Relaxed structures: InAl2As3

One point defect at a time was put into InAl2As3: As vacancy (site 4 of 6); In vacancy (site 2 of 2); Al-on-In antisite (site 2 of 2). The perfect cell has 24 atoms. Its lattice was held, and the atoms relaxed.

InAl2As3 (P1), relaxed in r2SCAN (VASP):
24
Lattice="-2.3731 4.1128 6.72 2.3731 4.1128 -6.72 -10.684 2.0564 -0.0017" pbc="T T T"
Al -2.38 4.112 -3.362
In -5.891 6.173 -3.383
In 1.159 6.169 -3.36
As -0.13 4.113 -2.456
As -3.441 6.168 -2.482
As -7.112 4.116 -2.4
As -7.112 8.229 -2.4
Al -3.562 2.055 0.003
Al -7.106 4.113 0.028
Al -0.023 4.112 -0.02
Al -3.562 6.168 0.003
Al -7.106 8.226 0.028
As -8.324 2.056 0.712
As -1.187 2.055 0.74
As -8.324 6.169 0.712
As -1.187 6.168 0.74
As -4.741 4.112 0.853
As -4.741 8.225 0.853
In -8.264 6.173 3.337
Al -4.753 4.112 3.358
In -1.215 6.169 3.36
As -5.814 6.168 4.238
As -2.503 4.113 4.264
Al -2.396 4.112 6.7

InAl2As3 (P1), relaxed in PBEsol (VASP):
24
Lattice="-2.3694 4.1138 6.7121 2.3694 4.1138 -6.7121 -10.6746 2.0569 -0.0044" pbc="T T T"
Al -2.382 4.113 -3.361
In -5.888 6.172 -3.381
In 1.157 6.171 -3.356
As -0.126 4.114 -2.456
As -3.442 6.17 -2.481
As -7.107 4.116 -2.405
As -7.107 8.229 -2.405
Al -3.561 2.056 0.003
Al -7.099 4.114 0.029
Al -0.022 4.114 -0.017
Al -3.561 6.17 0.003
Al -7.099 8.228 0.029
As -8.316 2.057 0.712
As -1.186 2.057 0.742
As -8.316 6.171 0.712
As -1.186 6.17 0.742
As -4.735 4.113 0.85
As -4.735 8.227 0.85
In -8.257 6.172 3.331
Al -4.751 4.113 3.351
In -1.212 6.171 3.356
As -5.811 6.17 4.231
As -2.495 4.114 4.256
Al -2.391 4.114 6.695

A neutral As vacancy (site 4 of 6) in InAl2As3 (P1), 24-atom cell, relaxed in r2SCAN (VASP):
23
Lattice="-2.3731 4.1128 6.72 2.3731 4.1128 -6.72 -10.684 2.0564 -0.0017" pbc="T T T"
Al -2.122 3.958 -3.482
In -5.835 6.096 -3.359
In 0.658 2.571 -3.279
In 0.98 5.867 -3.217
As -3.289 6.017 -2.576
As -7.388 4.207 -2.449
As -7.123 8.177 -2.432
Al -3.511 2.07 -0.06
Al -3.498 6.108 -0.099
Al -7.11 4.108 -0.024
Al -7.068 8.252 -0.002
Al -10.679 6.212 0.495
As -8.293 2.057 0.717
As -4.65 8.192 0.741
As -1.162 2.04 0.769
As -4.728 4.099 0.798
As -8.264 6.192 0.765
As -1.184 6.251 0.782
Al -4.705 4.056 3.333
In -8.374 6.254 3.424
As -2.418 4.152 4.168
As -5.79 6.147 4.177
Al -2.347 4.131 6.61

A neutral As vacancy (site 4 of 6) in InAl2As3 (P1), 24-atom cell, relaxed in PBEsol (VASP):
23
Lattice="-2.3694 4.1138 6.7121 2.3694 4.1138 -6.7121 -10.6746 2.0569 -0.0044" pbc="T T T"
Al -2.085 3.968 -3.47
In -5.828 6.087 -3.352
In 0.656 2.577 -3.267
In 0.963 5.856 -3.201
As -3.284 6.017 -2.578
As -7.397 4.203 -2.459
As -7.126 8.168 -2.436
Al -3.507 2.073 -0.064
Al -3.496 6.113 -0.1
Al -7.099 4.103 -0.028
Al -7.056 8.257 0.002
Al -10.669 6.213 0.466
As -8.287 2.057 0.721
As -4.638 8.198 0.741
As -1.165 2.034 0.788
As -4.722 4.103 0.797
As -8.248 6.19 0.758
As -1.186 6.26 0.795
Al -4.706 4.064 3.33
In -8.381 6.251 3.409
As -2.405 4.156 4.153
As -5.791 6.161 4.161
Al -2.346 4.133 6.601

A neutral In vacancy (site 2 of 2) in InAl2As3 (P1), 24-atom cell, relaxed in r2SCAN (VASP):
23
Lattice="-2.3731 4.1128 6.72 2.3731 4.1128 -6.72 -10.684 2.0564 -0.0017" pbc="T T T"
Al -2.476 4.145 -3.356
In -9.492 4.156 -3.34
In -9.409 8.183 -3.337
As -0.178 4.148 -2.452
As -3.607 6.176 -2.492
As -6.946 7.92 -2.459
As -7.019 4.352 -2.43
Al -3.566 2.056 0.024
Al -0.034 4.119 -0.009
Al -7.096 4.163 0.034
Al -3.587 6.179 -0.008
Al -7.093 8.189 0.001
As -8.278 2.062 0.59
As -1.192 6.189 0.741
As -1.18 2.048 0.75
As -8.348 6.182 0.777
As -4.738 4.121 0.867
As -4.748 8.227 0.871
Al -4.811 4.079 3.364
In -8.342 6.155 3.429
As -2.477 4.084 4.223
As -5.834 6.164 4.256
Al -2.367 4.118 6.681

A neutral In vacancy (site 2 of 2) in InAl2As3 (P1), 24-atom cell, relaxed in PBEsol (VASP):
23
Lattice="-2.3694 4.1138 6.7121 2.3694 4.1138 -6.7121 -10.6746 2.0569 -0.0044" pbc="T T T"
Al -2.507 4.164 -3.355
In -9.466 4.169 -3.322
In -9.356 8.173 -3.334
As -0.185 4.165 -2.455
As -6.964 4.454 -2.473
As -3.694 6.187 -2.499
As -6.864 7.81 -2.503
Al -3.57 2.06 0.034
Al -0.036 4.126 -0.004
Al -7.104 4.154 0.005
Al -3.593 6.181 -0.004
Al -7.096 8.193 -0.033
As -8.269 2.055 0.656
As -1.177 2.046 0.751
As -8.341 6.182 0.778
As -1.201 6.194 0.751
As -4.746 4.123 0.869
As -4.757 8.231 0.866
Al -4.806 4.066 3.37
In -8.358 6.159 3.436
As -2.441 4.074 4.217
As -5.835 6.164 4.254
Al -13.023 6.171 6.681

A neutral Al-on-In antisite (site 2 of 2) in InAl2As3 (P1), 24-atom cell, relaxed in r2SCAN (VASP):
24
Lattice="-2.3731 4.1128 6.72 2.3731 4.1128 -6.72 -10.684 2.0564 -0.0017" pbc="T T T"
Al -8.31 6.167 -6.719
As -5.937 6.169 -5.881
In 1.162 2.071 -3.365
Al -2.411 4.126 -3.367
Al -5.899 6.169 -3.365
In -9.485 8.21 -3.359
As -0.15 4.126 -2.462
As -3.572 6.171 -2.533
As -7.061 4.207 -2.44
As -7.04 8.135 -2.433
Al -3.559 2.055 0.003
Al -7.106 4.114 0.024
Al -0.029 4.115 -0.025
Al -3.583 6.169 -0.024
Al -7.106 8.225 0.025
As -1.182 2.054 0.74
As -8.33 6.171 0.711
As -1.202 6.172 0.725
As -4.743 8.225 0.85
As -4.737 4.112 0.855
In -8.271 6.173 3.342
Al -4.754 4.097 3.365
As -5.811 6.165 4.237
As -2.473 4.1 4.276

A neutral Al-on-In antisite (site 2 of 2) in InAl2As3 (P1), 24-atom cell, relaxed in PBEsol (VASP):
24
Lattice="-2.3694 4.1138 6.7121 2.3694 4.1138 -6.7121 -10.6746 2.0569 -0.0044" pbc="T T T"
Al -8.303 6.169 -6.712
In 1.16 2.073 -3.361
Al -2.411 4.128 -3.365
Al -5.896 6.17 -3.367
In -9.478 8.213 -3.356
As -0.146 4.127 -2.461
As -3.57 6.173 -2.531
As -7.059 4.203 -2.444
As -7.037 8.14 -2.436
Al -3.558 2.056 0.004
Al -7.099 4.114 0.023
Al -0.028 4.116 -0.02
Al -3.58 6.171 -0.025
Al -7.099 8.229 0.025
As -1.182 2.054 0.743
As -8.321 6.172 0.711
As -1.201 6.174 0.727
As -8.302 2.057 0.835
As -4.738 8.227 0.846
As -4.732 4.113 0.852
In -8.264 6.174 3.336
Al -4.749 4.097 3.359
As -5.807 6.166 4.23
As -2.465 4.102 4.267
